NaCuIBr (R3m)

NaCuIBr was modelled from NaAgClBr (R3m; itself made from NaCl by substitution) by replacing Cl by I, then replacing Ag by Cu.

How was it computed?
Structure relaxed by PBEsol in the program GPAW. Also run on that structure: r2SCAN (VASP). Relaxed separately: the machine-learned potential SevenNet-0.

Computing times, on virtual CPUs of a shared server
Method | k-points | One run
PBEsol (GPAW) | 8×8×8 | 1.9 min on 2 CPUs
r2SCAN (VASP) | 8×8×8 | not given
SevenNet-0 | n/a | under 1 s on 1 CPU
One run is the wall time to compute the 4-atom cell from scratch, at fixed geometry with those k-points, plus any analysis of its bands, orbitals and charges, which differs between methods.

An atom moved by 1.6 Å as the cell relaxed, so its bonds may not be those that it was built with. Spin-orbit coupling is left out of the properties listed below, though the crystal holds I. The formation energy's elemental references include the Br2 molecule and the I2 molecule.

What does the calculation predict?
Property | Method and value
Band gap (eV) | PBEsol gives 1.53, r2SCAN gives 2.07
Formation energy (eV/atom) | PBEsol gives −0.870, SevenNet-0 gives −0.867
Volume per atom (Å³) | PBEsol gives 27.87, SevenNet-0 gives 29.19
Bulk modulus (GPa) | SevenNet-0 gives 13
Harmonic-mean electron mass (m_e) | PBEsol gives 0.210

In PBEsol the gap is direct; the valence edge is mainly Cu d and I p.

What is known of its stability?
At 0 K, SevenNet-0 finds no imaginary vibration in a supercell of 32 atoms.

Where are the atoms?
data_NaCuIBr
_symmetry_space_group_name_H-M 'R3m'
_symmetry_Int_Tables_number 160
_cell_length_a 4.435
_cell_length_b 4.435
_cell_length_c 19.638
_cell_angle_alpha 90
_cell_angle_beta 90
_cell_angle_gamma 120
loop_
_atom_site_label
_atom_site_fract_x
_atom_site_fract_y
_atom_site_fract_z
Na1 0 0 0.9989
I1 0 0 0.2096
Br1 0 0 0.7098
Cu1 0 0 0.5817